Relaxed structures from a DFT study of S on O's site in Nb2O5 (C2/c)

They can include metastable forms and reference structures, such as a clean host or a free molecule. Learned potentials proposed many of the starting structures, and made any amorphous part.

A periodic cell (Nb20O49S, charge +1, atomic moments summing to 0.7 μB), relaxed in r2SCAN:
70
Lattice="6.3972 -7.3394 0.0298 -7.8231 -2.4465 5.3619 -4.9713 -7.3394 -5.4214" pbc="T T T"
Nb -0.714 -13.519 -4.05
Nb -3.566 -11.08 -4.079
O -5.309 -6.87 -4.056
Nb -3.53 -6.143 -4.094
O -1.745 -15.061 -3.411
O -1.74 -10.142 -3.411
O 2.197 -11.836 -2.979
O -4.249 -9.511 -2.94
O -0.746 -12.484 -2.553
O -7.153 -10.107 -2.582
O -0.739 -7.593 -2.507
O -3.226 -11.854 -2.03
O 3.226 -9.294 -2.03
O -3.266 -6.939 -2.025
Nb 2.183 -10.804 -1.475
O -6.057 -7.894 -1.45
Nb -4.211 -13.423 -1.394
Nb -1.43 -10.934 -1.382
O 0.35 -10.181 -1.408
Nb -7.843 -8.56 -1.393
Nb -4.242 -8.53 -1.418
Nb -1.438 -6.052 -1.363
O -5.991 -12.661 -1.336
Nb 2.095 -6.175 -1.257
O 0.351 -5.345 -1.301
O -2.43 -14.317 -0.711
O -8.823 -11.873 -0.716
O -2.446 -9.415 -0.71
O 3.961 -6.97 -0.651
O -2.53 -4.523 -0.748
S -5.292 -5.422 -0.492
O -4.966 -10.052 -0.256
O -4.948 -14.958 -0.242
O 1.406 -7.688 -0.194
O 1.43 -2.747 -0.19
O -1.332 -11.979 0.145
O -7.782 -14.393 0.193
O -7.816 -9.518 0.154
O -1.456 -7.04 0.177
O -1.434 -2.185 0.165
O -10.331 -10.141 0.644
O -3.975 -2.839 0.625
O -3.907 -12.549 0.659
O -3.966 -7.74 0.695
O 2.439 -5.283 0.725
Nb -8.531 -11.05 1.328
Nb -4.937 -10.992 1.291
O -0.347 -9.358 1.348
Nb -8.56 -6.13 1.31
O -0.382 -4.446 1.327
Nb -2.193 -3.765 1.321
O -6.72 -11.731 1.356
Nb 1.436 -8.657 1.387
Nb -2.106 -8.583 1.353
O -6.786 -6.95 1.425
Nb -4.986 -6.409 1.65
O -3.14 -10.105 1.977
O -9.551 -7.683 1.961
O -3.194 -5.297 2.012
O -5.666 -9.444 2.474
O 0.711 -7.062 2.492
O -5.693 -4.657 2.498
O -8.527 -5.134 2.833
O -2.13 -7.592 2.889
O -4.663 -2.107 3.347
O -4.652 -7.006 3.525
Nb -5.665 -3.666 4.031
Nb -2.799 -10.939 4.065
O -1.022 -10.211 4.061
Nb -2.777 -6.059 4.099

A periodic cell (Nb20O49S, charge +3, atomic moments summing to 0.7 μB), relaxed in r2SCAN:
70
Lattice="6.3972 -7.3394 0.0298 -7.8231 -2.4465 5.3619 -4.9713 -7.3394 -5.4214" pbc="T T T"
Nb -0.719 -13.498 -4.061
Nb -3.651 -11.113 -4.1
O -5.326 -6.913 -4.11
Nb -3.573 -6.184 -4.084
O -1.692 -10.111 -3.46
O -1.749 -15.062 -3.407
O 2.139 -11.924 -2.912
O -4.234 -9.542 -2.926
O -7.128 -10.083 -2.584
O -0.691 -12.503 -2.533
O -0.718 -7.577 -2.517
O -3.183 -11.85 -2.052
O 3.212 -9.334 -2.071
O -3.241 -6.971 -2.055
Nb -1.449 -10.76 -1.672
Nb 2.197 -10.811 -1.478
Nb -7.807 -8.496 -1.454
Nb -4.195 -13.417 -1.382
O 0.337 -10.158 -1.443
Nb -4.262 -8.515 -1.419
O -6.032 -7.754 -1.449
O -5.967 -12.642 -1.32
Nb -1.449 -6.074 -1.332
O 0.334 -5.363 -1.282
Nb 2.065 -6.245 -1.213
O -2.373 -14.27 -0.712
O -8.805 -11.851 -0.712
O -2.432 -9.446 -0.675
O -2.672 -4.614 -0.7
O 3.946 -6.997 -0.647
O -4.985 -10.013 -0.262
O -4.897 -14.903 -0.18
O 1.382 -7.733 -0.176
S -5.708 -5.191 -0.237
O 1.42 -2.745 -0.177
O -0.788 -12.076 0.044
O -7.763 -9.442 0.139
O -1.486 -2.251 0.119
O -7.771 -14.389 0.207
O -1.436 -7.074 0.19
O -3.75 -12.457 0.61
O -10.31 -10.129 0.639
O -3.972 -7.687 0.639
O -4.035 -2.885 0.638
O 2.427 -5.293 0.745
Nb -8.452 -10.913 1.248
O -6.689 -11.719 1.333
Nb -4.915 -10.965 1.28
Nb -8.582 -6.203 1.333
O -0.438 -4.487 1.292
Nb -2.244 -3.766 1.333
O -0.359 -9.385 1.402
Nb 1.414 -8.68 1.436
Nb -2.098 -8.584 1.368
O -6.771 -6.986 1.432
Nb -4.975 -6.523 1.78
O -3.143 -10.096 2.001
O -9.558 -7.664 2.01
O -3.243 -5.31 2.027
O -5.642 -9.418 2.465
O 0.707 -7.065 2.512
O -5.694 -4.696 2.526
O -8.498 -5.109 2.784
O -2.167 -7.574 2.891
O -4.643 -2.099 3.367
O -4.684 -7.015 3.613
Nb -5.66 -3.681 4.038
Nb -2.787 -10.943 4.057
O -1.022 -10.218 4.091
Nb -2.751 -6.039 4.121

A periodic cell (Nb20O49S, charge +6), relaxed in r2SCAN:
70
Lattice="6.3972 -7.3394 0.0298 -7.8231 -2.4465 5.3619 -4.9713 -7.3394 -5.4214" pbc="T T T"
Nb -3.47 -10.982 -4.05
O -5.264 -6.912 -4.072
Nb -3.541 -6.025 -4.099
Nb -0.629 -13.551 -4.026
O -1.746 -15.064 -3.409
O -1.716 -10.127 -3.439
O -4.297 -9.509 -2.978
O 2.078 -11.913 -2.9
O -7.045 -9.981 -2.598
O -0.697 -7.578 -2.555
O -0.705 -12.51 -2.533
O -3.242 -11.858 -2.064
O 3.17 -9.32 -2.124
O -3.201 -6.938 -2.112
Nb 2.274 -10.829 -1.465
Nb -4.176 -8.446 -1.485
Nb -4.309 -13.333 -1.418
O -6.114 -12.688 -1.417
Nb -1.374 -10.971 -1.4
Nb -7.762 -8.447 -1.4
O -5.991 -7.725 -1.371
Nb -1.407 -6.027 -1.426
O 0.431 -10.352 -1.284
O 0.39 -5.365 -1.336
Nb 2.021 -6.315 -0.938
O -2.499 -14.3 -0.78
O -8.878 -11.926 -0.756
O -2.497 -9.437 -0.752
O 3.976 -6.966 -0.67
O -2.582 -4.551 -0.691
O -4.991 -14.904 -0.276
O 1.381 -2.773 -0.267
O 1.503 -7.951 -0.186
O -7.848 -14.437 0.121
O -5.091 -9.636 0.091
O -7.819 -9.51 0.116
O -1.313 -7.065 0.089
O -1.576 -2.127 0.07
O -1.41 -11.925 0.155
O -3.963 -12.522 0.541
O -3.8 -7.517 0.514
O -10.337 -10.116 0.612
O 2.435 -5.306 0.712
O -4.202 -3.203 0.784
Nb -2.037 -8.545 1.202
O -6.845 -6.914 1.162
Nb -8.56 -6.076 1.227
O -6.695 -11.792 1.317
Nb -4.939 -11.068 1.295
Nb -8.447 -11.022 1.29
S -4.672 -4.692 1.298
O -0.282 -4.476 1.346
Nb -1.905 -3.563 1.272
O -0.35 -9.423 1.353
Nb -5.336 -7.92 1.527
Nb 1.329 -8.561 1.643
O -9.586 -7.623 1.942
O -3.21 -10.015 2.004
O -3.307 -5.042 1.983
O 0.591 -7.018 2.405
O -5.662 -4.484 2.376
O -5.805 -9.511 2.557
O -2.138 -7.543 2.745
O -8.557 -5.091 2.772
O -4.732 -7.21 3.213
O -4.643 -2.118 3.351
Nb -2.755 -10.829 3.904
O -0.995 -10.189 4.03
Nb -2.896 -6.181 3.994
Nb -5.632 -3.601 4.3

A periodic cell (Nb20O49S, charge +5, atomic moments summing to 0.8 μB), relaxed in r2SCAN:
70
Lattice="6.3972 -7.3394 0.0298 -7.8231 -2.4465 5.3619 -4.9713 -7.3394 -5.4214" pbc="T T T"
Nb -3.546 -10.993 -4.055
O -5.27 -6.919 -4.06
Nb -3.568 -5.989 -4.055
Nb -0.633 -13.546 -4.03
O -1.734 -15.041 -3.405
O -1.738 -10.113 -3.428
O -4.318 -9.518 -2.964
O 2.091 -11.934 -2.809
O -7.056 -9.984 -2.59
O -0.69 -7.562 -2.557
O -0.687 -12.502 -2.534
O -3.241 -11.87 -2.082
O 3.165 -9.306 -2.097
O -3.193 -6.962 -2.104
Nb -4.284 -13.408 -1.488
Nb -4.175 -8.459 -1.473
O -6.099 -12.692 -1.421
Nb -1.398 -10.99 -1.411
Nb 2.252 -10.78 -1.373
Nb -7.772 -8.453 -1.394
Nb -1.417 -6.017 -1.41
O 0.404 -10.327 -1.277
O -5.987 -7.728 -1.338
O 0.369 -5.309 -1.338
Nb 2.018 -6.214 -0.958
O -2.512 -14.306 -0.774
O -8.874 -11.926 -0.767
O -2.5 -9.457 -0.746
O 3.965 -6.977 -0.653
O -2.577 -4.566 -0.681
O 1.396 -2.75 -0.253
O -5.002 -14.893 -0.247
O 1.401 -7.805 -0.201
O -7.821 -14.438 0.123
O -1.393 -11.956 0.145
O -5.097 -9.637 0.104
O -7.835 -9.523 0.102
O -1.31 -7.078 0.086
O -1.408 -2.112 0.072
O -3.768 -7.547 0.498
O -3.97 -12.51 0.551
O -10.349 -10.104 0.61
O -3.95 -2.853 0.635
O 2.452 -5.268 0.716
Nb -2.018 -8.553 1.217
O -6.928 -7.002 1.172
Nb -8.602 -6.067 1.233
Nb -1.986 -3.508 1.24
O -6.711 -11.782 1.323
Nb -4.95 -11.076 1.312
Nb -8.481 -11.031 1.308
O -0.322 -9.433 1.33
O -0.336 -4.467 1.313
S -4.771 -5.126 1.384
Nb 1.422 -8.697 1.505
Nb -5.341 -7.909 1.495
O -3.202 -10.015 1.995
O -9.598 -7.627 1.959
O -3.334 -5.091 1.96
O 0.653 -7.079 2.409
O -5.697 -4.505 2.369
O -5.798 -9.482 2.557
O -2.126 -7.55 2.751
O -8.567 -5.084 2.772
O -4.721 -7.222 3.218
O -4.629 -2.118 3.34
Nb -2.746 -10.806 3.914
O -0.981 -10.167 3.992
Nb -2.853 -6.157 4.007
Nb -5.617 -3.567 4.288

A periodic cell (Nb20O49S), relaxed in r2SCAN:
70
Lattice="6.3972 -7.3394 0.0298 -7.8231 -2.4465 5.3619 -4.9713 -7.3394 -5.4214" pbc="T T T"
O -5.329 -6.861 -4.153
Nb -3.572 -6.117 -4.197
Nb -3.539 -11.065 -4.107
Nb -0.726 -13.492 -4.04
O -1.742 -15.031 -3.41
O -1.779 -10.087 -3.386
O 2.158 -11.849 -2.955
O -4.377 -9.627 -2.941
O -0.679 -12.482 -2.526
O -7.116 -10.073 -2.536
O -0.669 -7.542 -2.489
O -3.197 -11.858 -2.049
O 3.18 -9.419 -1.929
S -3.388 -6.891 -1.873
Nb -4.255 -13.378 -1.438
O -6.032 -12.635 -1.426
Nb -7.896 -8.519 -1.391
O -6.111 -7.845 -1.372
Nb 2.226 -6.091 -1.365
O 0.509 -5.228 -1.379
Nb -1.417 -10.954 -1.344
Nb 2.136 -11.005 -1.332
O 0.373 -10.224 -1.324
Nb -4.461 -8.85 -1.297
Nb -1.261 -5.978 -1.236
O -2.464 -14.297 -0.717
O -8.839 -11.861 -0.737
O -2.504 -9.483 -0.662
O 3.989 -6.975 -0.678
O -2.383 -4.456 -0.707
O -4.987 -14.892 -0.325
O 1.427 -7.607 -0.214
O -4.926 -5.193 -0.227
O 1.439 -2.72 -0.201
O -5.065 -10.228 -0.101
O -7.808 -14.382 0.141
O -1.405 -11.966 0.164
O -7.849 -9.507 0.152
O -1.372 -7.037 0.229
O -1.39 -2.137 0.216
O -10.351 -10.115 0.618
O -3.941 -12.621 0.677
O -3.993 -7.778 0.732
O 2.487 -5.255 0.695
O -3.933 -2.8 0.676
O -0.365 -9.331 1.322
Nb 1.41 -8.606 1.313
O -6.737 -6.895 1.288
Nb -8.53 -6.173 1.317
Nb -4.956 -6.199 1.322
O -0.351 -4.475 1.272
Nb -2.137 -3.707 1.347
O -6.807 -11.818 1.374
Nb -8.568 -10.99 1.354
Nb -2.181 -8.635 1.351
Nb -5.005 -11.217 1.475
O -9.542 -7.686 1.939
O -3.16 -10.179 2.025
O -3.157 -5.253 1.972
O -5.677 -9.536 2.481
O 0.722 -7.036 2.461
O -5.688 -4.638 2.467
O -2.129 -7.619 2.866
O -8.521 -5.17 2.852
O -4.616 -6.968 3.346
O -4.677 -2.081 3.327
Nb -2.835 -6.06 4.035
Nb -5.647 -3.653 3.99
Nb -2.789 -10.969 4.059
O -1.024 -10.221 4.05

A periodic cell (Nb20O49S, charge +2), relaxed in r2SCAN:
70
Lattice="6.3972 -7.3394 0.0298 -7.8231 -2.4465 5.3619 -4.9713 -7.3394 -5.4214" pbc="T T T"
Nb -3.558 -6.047 -4.186
Nb -3.516 -11.045 -4.139
O -5.317 -6.817 -4.12
Nb -0.715 -13.496 -4.034
O -1.733 -15.046 -3.416
O -1.751 -10.121 -3.415
O 2.193 -11.756 -2.979
O -4.273 -9.499 -2.994
O -0.702 -12.494 -2.501
O -7.099 -10.07 -2.519
O -0.955 -7.568 -2.441
O -3.232 -11.825 -2.047
O 3.174 -9.361 -1.934
S -3.673 -6.63 -1.584
Nb -4.227 -13.383 -1.451
O -6.024 -12.646 -1.394
Nb -1.412 -10.97 -1.36
Nb -7.866 -8.514 -1.375
O 0.513 -5.243 -1.352
Nb 2.225 -10.927 -1.346
Nb -4.437 -8.941 -1.281
O -6.071 -7.884 -1.344
Nb 2.21 -6.166 -1.323
O 0.408 -10.34 -1.229
Nb -1.239 -5.985 -1.224
O -2.478 -14.293 -0.713
O -8.852 -11.846 -0.733
O -2.503 -9.412 -0.716
O 4 -6.947 -0.681
O -2.341 -4.43 -0.718
O -4.588 -5.668 -0.634
O -5.033 -14.909 -0.336
O 1.443 -2.731 -0.26
O -5.148 -10.284 -0.163
O 1.428 -7.656 -0.219
O -7.825 -14.364 0.149
O -1.473 -11.93 0.176
O -7.869 -9.486 0.184
O -1.419 -2.116 0.211
O -1.393 -7.024 0.263
O -10.396 -10.086 0.643
O -3.96 -12.625 0.694
O 2.482 -5.255 0.695
O -3.967 -2.881 0.67
O -4.027 -7.845 0.777
O -6.707 -6.794 1.219
Nb -8.628 -10.976 1.337
O -0.351 -9.334 1.339
Nb 1.423 -8.636 1.347
Nb -8.558 -6.153 1.322
O -0.333 -4.437 1.313
Nb -2.156 -8.635 1.364
Nb -2.109 -3.685 1.355
O -6.846 -11.752 1.454
Nb -5.025 -11.206 1.463
Nb -4.911 -6.287 1.461
O -3.154 -5.255 1.943
O -3.175 -10.177 2.006
O -9.546 -7.693 1.972
O -5.658 -4.561 2.341
O -5.699 -9.512 2.468
O 0.726 -7.042 2.454
O -2.151 -7.62 2.882
O -8.533 -5.163 2.856
O -4.651 -6.962 3.311
O -4.656 -2.084 3.337
Nb -5.632 -3.676 3.943
O -1.003 -10.211 4.036
Nb -2.801 -6.053 4.046
Nb -2.75 -10.935 4.056

A periodic cell (Nb20O49S, charge +4), relaxed in r2SCAN:
70
Lattice="6.3972 -7.3394 0.0298 -7.8231 -2.4465 5.3619 -4.9713 -7.3394 -5.4214" pbc="T T T"
Nb -3.71 -6.228 -4.287
O -5.464 -6.906 -4.168
Nb -3.51 -10.901 -4.055
Nb -0.831 -13.446 -4.044
O -1.769 -15.044 -3.367
O -1.727 -10.138 -3.415
O -4.219 -9.393 -2.895
O 2.222 -12.159 -2.825
O -0.881 -7.612 -2.692
O -0.726 -12.51 -2.478
S -1.875 -6.45 -2.467
O -7.006 -10.021 -2.356
O -3.252 -11.818 -2.005
O 3.13 -9.497 -1.954
Nb -4.283 -13.338 -1.371
O -6.071 -12.655 -1.416
Nb -1.406 -10.923 -1.42
O 0.372 -10.243 -1.373
Nb -7.839 -8.401 -1.363
Nb 2.217 -6.138 -1.416
O 0.489 -5.257 -1.43
Nb 2.092 -11.113 -1.321
O -6.023 -7.755 -1.306
Nb -4.485 -8.914 -1.121
O -8.868 -11.89 -0.806
O -2.474 -14.247 -0.693
O -2.497 -9.417 -0.718
O 3.897 -7.017 -0.684
O -2.468 -4.44 -0.567
O -5.063 -14.951 -0.355
Nb -0.953 -5.533 -0.266
O -5.13 -10.368 -0.219
O 1.341 -7.545 -0.181
O -4.987 -5.208 -0.212
O 1.421 -2.699 -0.213
O -7.867 -14.382 0.139
O -7.847 -9.495 0.15
O -1.426 -11.868 0.209
O -1.381 -7.208 0.264
O -1.42 -2.131 0.284
O -10.408 -10.175 0.547
O -3.96 -7.772 0.584
O -3.983 -12.681 0.718
O 2.397 -5.196 0.714
O -4.015 -2.765 0.709
Nb -8.51 -11.154 0.981
Nb -2.152 -8.757 1.337
O -6.753 -6.915 1.276
Nb -4.97 -6.222 1.334
Nb -8.447 -6.015 1.259
O -0.442 -4.403 1.289
O -6.808 -11.894 1.397
O -0.361 -9.42 1.391
Nb 1.335 -8.5 1.38
Nb -5.01 -11.243 1.531
Nb -2.374 -3.479 1.491
O -9.511 -7.81 1.738
O -3.226 -10.236 1.995
O -3.136 -5.233 1.973
O -5.729 -9.551 2.406
O -5.7 -4.658 2.429
O 0.674 -6.994 2.489
O -2.153 -7.705 2.858
O -8.575 -5.23 2.899
O -4.638 -7.009 3.291
O -4.648 -2.079 3.351
Nb -5.723 -3.6 3.917
O -1.115 -10.235 4.009
Nb -2.802 -6.196 3.951
Nb -2.856 -11.015 4.098

A periodic cell (Nb20O49S, charge +1, atomic moments summing to 0.7 μB), relaxed in r2SCAN:
70
Lattice="6.3972 -7.3394 0.0298 -7.8231 -2.4465 5.3619 -4.9713 -7.3394 -5.4214" pbc="T T T"
O -5.32 -6.841 -4.151
Nb -3.53 -11.052 -4.123
Nb -0.718 -13.488 -4.039
O -1.727 -15.033 -3.41
O -1.768 -10.082 -3.404
O 2.164 -11.902 -2.919
O -4.336 -9.59 -2.931
O -0.684 -12.476 -2.517
O -7.088 -10.06 -2.515
O -0.8 -7.534 -2.469
O -3.203 -11.835 -2.056
O 3.173 -9.44 -1.923
S -3.378 -6.907 -1.89
Nb -4.253 -13.362 -1.461
O -6.037 -12.636 -1.442
Nb -1.417 -10.956 -1.355
Nb -7.877 -8.499 -1.39
O -6.067 -7.831 -1.352
Nb 2.256 -6.108 -1.364
O 0.541 -5.224 -1.354
Nb 2.13 -11.022 -1.302
O 0.378 -10.236 -1.311
Nb -4.503 -8.954 -1.238
Nb -1.209 -5.951 -1.202
O -2.464 -14.283 -0.726
O -8.841 -11.843 -0.724
O -2.524 -9.448 -0.695
O 3.998 -6.974 -0.678
O -2.379 -4.478 -0.701
O -5.011 -14.889 -0.381
O -4.894 -5.268 -0.269
O 1.44 -7.614 -0.217
O 1.442 -2.707 -0.217
O -5.138 -10.307 -0.117
O -7.805 -14.372 0.143
O -1.437 -11.936 0.171
O -7.854 -9.486 0.16
O -1.368 -7.028 0.247
O -1.398 -2.144 0.215
O -10.364 -10.093 0.617
O -3.964 -12.632 0.678
O -4.006 -7.81 0.723
O 2.495 -5.246 0.697
O -3.938 -2.824 0.675
Nb -11.394 -8.522 1.117
Nb -8.583 -10.979 1.341
O -0.36 -9.328 1.32
Nb 1.415 -8.605 1.318
O -6.739 -6.884 1.288
Nb -8.535 -6.17 1.309
Nb -4.951 -6.221 1.333
O -0.348 -4.452 1.281
O -6.823 -11.807 1.415
Nb -2.175 -8.638 1.356
Nb -2.135 -3.697 1.367
Nb -5.009 -11.247 1.521
O -9.549 -7.676 1.93
O -3.174 -10.182 2.016
O -3.158 -5.25 1.97
O 0.734 -7.024 2.442
O -5.678 -4.622 2.434
O -5.692 -9.536 2.475
O -8.526 -5.17 2.85
O -2.136 -7.62 2.865
O -4.612 -6.965 3.339
O -4.656 -2.071 3.333
O -1.018 -10.221 4.045
Nb -2.833 -6.055 4.035
Nb -5.637 -3.652 3.968
Nb -2.773 -10.976 4.059

A periodic cell (Nb20O49S, charge +3, atomic moments summing to 0.7 μB), relaxed in r2SCAN:
70
Lattice="6.3972 -7.3394 0.0298 -7.8231 -2.4465 5.3619 -4.9713 -7.3394 -5.4214" pbc="T T T"
Nb -3.517 -11.064 -4.145
Nb -0.673 -13.505 -4.001
O -5.248 -6.795 -3.998
O -1.721 -15.047 -3.419
O -1.754 -10.119 -3.411
O -4.285 -9.486 -3.032
O 2.226 -11.839 -2.913
O -0.717 -12.492 -2.475
O -7.103 -10.075 -2.525
O -0.945 -7.54 -2.471
O -3.248 -11.808 -2.054
O 3.176 -9.349 -1.945
Nb -4.216 -13.37 -1.465
O -6.017 -12.649 -1.386
Nb -1.417 -10.938 -1.383
Nb -7.869 -8.517 -1.382
O -6.083 -7.874 -1.362
S -3.743 -6.615 -1.427
Nb 2.229 -10.876 -1.333
Nb -4.481 -8.984 -1.31
Nb 2.227 -6.241 -1.258
Nb -1.205 -5.912 -1.315
O 0.541 -5.239 -1.288
O 0.397 -10.324 -1.244
O -2.497 -14.294 -0.709
O -8.84 -11.855 -0.725
O -2.542 -9.387 -0.75
O 4.029 -6.946 -0.657
O -2.355 -4.414 -0.736
O -4.634 -5.655 -0.575
O -5.067 -14.946 -0.404
O 1.449 -2.742 -0.266
O -5.195 -10.323 -0.211
O 1.426 -7.695 -0.219
O -1.493 -7.002 0.149
O -7.79 -14.382 0.174
O -1.505 -11.896 0.17
O -7.861 -9.492 0.173
O -1.42 -2.123 0.205
O -10.379 -10.077 0.632
O -3.991 -12.632 0.697
O 2.507 -5.263 0.716
O -3.98 -2.894 0.666
O -4.068 -7.848 0.762
Nb -11.326 -8.447 1.125
O -6.727 -6.791 1.228
Nb -8.612 -10.982 1.33
O -0.37 -9.307 1.314
Nb -2.177 -8.606 1.331
Nb -8.548 -6.104 1.288
O -0.339 -4.445 1.317
Nb -5.021 -11.167 1.45
Nb 1.411 -8.655 1.385
Nb -2.114 -3.702 1.356
O -6.827 -11.755 1.483
Nb -4.932 -6.32 1.583
O -3.175 -5.263 1.946
O -3.168 -10.16 1.989
O -9.541 -7.685 1.98
O 0.731 -7.028 2.435
O -5.675 -4.554 2.352
O -5.679 -9.487 2.473
O -2.165 -7.595 2.851
O -8.529 -5.159 2.851
O -4.66 -2.083 3.328
O -4.661 -6.976 3.372
Nb -5.632 -3.686 3.967
Nb -2.731 -10.944 4.056
O -0.995 -10.204 4.059
Nb -2.78 -6.063 4.074

A periodic cell (Nb20O49S, charge +6), relaxed in r2SCAN:
70
Lattice="6.3972 -7.3394 0.0298 -7.8231 -2.4465 5.3619 -4.9713 -7.3394 -5.4214" pbc="T T T"
Nb -3.538 -6.041 -4.168
Nb -0.68 -13.588 -4.075
Nb -3.588 -11.077 -4.104
O -5.273 -6.869 -4.044
O -1.747 -15.045 -3.372
O -1.732 -10.164 -3.435
O -4.232 -9.491 -2.878
O 2.3 -12.084 -2.704
O -0.829 -7.871 -2.454
O -0.575 -12.583 -2.445
O -7.066 -10.047 -2.37
O -3.231 -11.817 -2.024
O 3.126 -9.458 -1.953
Nb -1.315 -11.043 -1.714
Nb -1.111 -4.828 -1.692
S -2.014 -7.696 -1.553
Nb -4.348 -13.316 -1.434
O -6.117 -12.636 -1.441
O 0.348 -10.169 -1.379
Nb -7.94 -8.521 -1.427
O -6.145 -7.74 -1.362
Nb 2.211 -6.186 -1.293
Nb 2.027 -11.049 -1.177
Nb -4.613 -8.822 -1.226
O 0.63 -5.125 -1.141
O -2.284 -9.129 -0.861
O -8.879 -11.894 -0.753
O -2.465 -14.215 -0.68
O 3.992 -6.996 -0.621
O -2.495 -4.388 -0.524
O -1.503 -6.853 -0.439
O -5.032 -14.925 -0.315
O -4.993 -10.286 -0.183
O 1.423 -7.632 -0.204
O -5.017 -5.218 -0.167
O 1.404 -2.668 -0.171
O -7.79 -14.428 0.179
O -1.471 -11.647 0.17
O -7.827 -9.44 0.216
O -1.432 -2.153 0.284
O -3.943 -7.775 0.569
O -4.016 -12.65 0.723
O -10.374 -10.107 0.65
O -3.995 -2.806 0.745
O 2.52 -5.245 0.761
Nb -8.454 -5.851 0.943
Nb -8.585 -11.054 0.965
O -0.443 -9.235 1.242
O -6.849 -11.851 1.338
O -6.827 -6.832 1.312
Nb -2.278 -8.721 1.406
Nb 1.339 -8.587 1.368
Nb -5.002 -6.23 1.395
O -0.415 -4.417 1.351
Nb -5.101 -11.216 1.54
Nb -2.2 -3.711 1.504
O -3.168 -10.241 2.036
O -9.461 -7.816 1.952
O -3.222 -5.264 2.015
O -5.722 -9.53 2.463
O 0.704 -7.014 2.498
O -5.753 -4.655 2.464
O -2.094 -7.631 2.836
O -8.646 -5.47 2.949
O -4.609 -7.049 3.32
O -4.714 -2.071 3.385
O -1.159 -10.271 3.94
Nb -2.86 -6.196 4.022
Nb -5.805 -3.645 3.973
Nb -2.906 -11.048 4.116

A periodic cell (Nb20O49S, charge +5, atomic moments summing to 0.7 μB), relaxed in r2SCAN:
70
Lattice="6.3972 -7.3394 0.0298 -7.8231 -2.4465 5.3619 -4.9713 -7.3394 -5.4214" pbc="T T T"
Nb -0.698 -13.511 -4.081
Nb -3.469 -11 -4.136
O -5.249 -6.787 -4.03
O -1.701 -15.04 -3.397
O -1.697 -10.153 -3.417
O -4.174 -9.385 -2.98
O 2.118 -12.214 -2.565
O -0.702 -12.526 -2.5
O -7.055 -10.047 -2.513
O -1.048 -7.548 -2.518
O -3.204 -11.793 -2.036
O 3.196 -9.385 -2.021
S -4.831 -6.082 -1.735
Nb -4.204 -13.277 -1.382
O -6.003 -12.631 -1.387
Nb -1.361 -10.977 -1.386
Nb -7.839 -8.529 -1.372
O 0.452 -10.303 -1.34
Nb 2.205 -6.267 -1.256
Nb -1.254 -5.956 -1.337
O 0.473 -5.307 -1.273
Nb -4.347 -8.932 -1.231
O -6.036 -7.875 -1.226
Nb 2.283 -10.678 -1.03
O -2.487 -14.315 -0.697
O -8.826 -11.867 -0.727
O -2.456 -9.419 -0.728
O 4.02 -6.975 -0.678
O -2.464 -4.525 -0.676
O -5.054 -14.948 -0.425
O -4.992 -5.365 -0.383
O -5.117 -10.346 -0.33
O 1.445 -2.749 -0.287
O 1.467 -7.75 -0.236
O -1.444 -7.033 0.127
O -7.764 -14.377 0.175
O -1.454 -11.952 0.163
O -7.852 -9.501 0.185
O -1.436 -2.189 0.151
O -10.357 -10.131 0.541
O -3.979 -7.729 0.575
O -3.995 -12.637 0.685
O 2.502 -5.251 0.691
O -3.965 -2.834 0.751
Nb -11.254 -8.548 1.031
Nb -8.552 -11.017 1.313
O -0.343 -9.321 1.34
Nb -2.119 -8.581 1.309
O -6.731 -6.876 1.318
Nb -8.515 -6.138 1.275
Nb -4.969 -11.097 1.418
O -0.278 -4.417 1.384
Nb -2.049 -3.737 1.407
O -6.767 -11.737 1.46
Nb 1.361 -8.476 1.508
Nb -4.921 -6.349 1.605
O -3.169 -10.136 1.964
O -9.656 -7.68 1.98
O -3.16 -5.259 1.977
O -5.66 -4.593 2.317
O -5.676 -9.464 2.438
O 0.708 -6.948 2.452
O -2.159 -7.587 2.838
O -8.526 -5.17 2.827
O -4.644 -2.08 3.325
O -4.654 -7.005 3.383
Nb -5.605 -3.714 3.923
Nb -2.692 -10.961 4.031
O -0.969 -10.218 4.052
Nb -2.765 -6.073 4.066

A periodic cell (Nb20O49S, charge +1, atomic moments summing to 0.9 μB), relaxed in r2SCAN:
70
Lattice="6.3972 -7.3394 0.0298 -7.8231 -2.4465 5.3619 -4.9713 -7.3394 -5.4214" pbc="T T T"
Nb -0.722 -13.522 -4.079
Nb -3.61 -11.096 -4.091
O -5.322 -6.904 -4.092
Nb -3.563 -6.158 -4.07
O -1.757 -15.057 -3.408
O -1.737 -10.136 -3.438
O 2.138 -11.911 -2.912
O -4.248 -9.541 -2.916
O -0.716 -12.485 -2.591
O -7.135 -10.086 -2.574
O -0.725 -7.58 -2.521
O 3.186 -9.345 -2.053
O -3.217 -11.871 -2.046
O -3.256 -6.973 -2.037
Nb -1.449 -10.834 -1.55
O 0.325 -10.139 -1.455
O -6.064 -7.832 -1.464
Nb -4.233 -13.413 -1.386
Nb 2.151 -10.847 -1.43
Nb -7.846 -8.54 -1.425
Nb -4.283 -8.522 -1.405
Nb -1.455 -6.062 -1.351
O -6.005 -12.663 -1.347
Nb 2.088 -6.155 -1.282
O 0.327 -5.347 -1.288
O -2.416 -14.293 -0.715
O -8.832 -11.855 -0.705
O -2.456 -9.457 -0.679
O 3.938 -6.994 -0.671
O -2.615 -4.588 -0.699
S -5.654 -5.216 -0.276
O -4.931 -14.924 -0.196
O -4.995 -10.032 -0.247
O 1.394 -7.668 -0.186
O 1.405 -2.731 -0.17
O -0.865 -12.084 -0.003
O -7.812 -9.488 0.144
O -1.45 -2.23 0.121
O -7.781 -14.4 0.179
O -1.437 -7.073 0.171
O -3.826 -12.489 0.607
O -3.952 -7.718 0.631
O -3.979 -2.822 0.644
O -10.332 -10.134 0.657
O 2.433 -5.28 0.72
O -6.724 -11.743 1.309
Nb -8.504 -10.999 1.294
Nb -4.939 -11.003 1.291
Nb -8.55 -6.198 1.291
O -0.412 -4.469 1.315
Nb -2.215 -3.757 1.331
O -0.359 -9.373 1.364
Nb -2.112 -8.583 1.356
Nb 1.415 -8.637 1.384
O -6.815 -6.993 1.463
Nb -4.982 -6.414 1.619
O -3.163 -10.097 1.979
O -9.572 -7.672 1.996
O -3.204 -5.278 2.022
O -5.675 -9.463 2.468
O 0.695 -7.068 2.505
O -5.706 -4.687 2.574
O -8.512 -5.087 2.751
O -2.148 -7.58 2.878
O -4.664 -2.091 3.356
O -4.656 -7.003 3.546
Nb -2.818 -10.962 4.031
Nb -5.688 -3.643 4.046
O -1.055 -10.204 4.069
Nb -2.81 -6.049 4.094
